Relaxed structures: Ni2Ge3

In Ni2Ge3, every Ni atom was replaced by Ru or Pt. Each began in the structure of Ni2Ge3, and the atoms and the lattice relaxed within its symmetry.

Ni2Ge3 (P-3m1), relaxed in PBE (VASP):
{"group": "P-3m1", "cell": {"a": 4.007, "c": 5.448}, "sites": [["Ge", "1a", 0, 0, 0], ["Ge", "2d", "1/3", "2/3", 0.6487], ["Ni", "2d", "1/3", "2/3", 0.1789]]}

Pt2Ge3 (P-3m1), held on the lattice of Ni2Ge3, relaxed in PBE (VASP):
{"group": "P-3m1", "cell": {"a": 4.007, "c": 5.448}, "sites": [["Ge", "1a", 0, 0, 0], ["Ge", "2d", "1/3", "2/3", 0.6471], ["Pt", "2d", "1/3", "2/3", 0.1969]]}
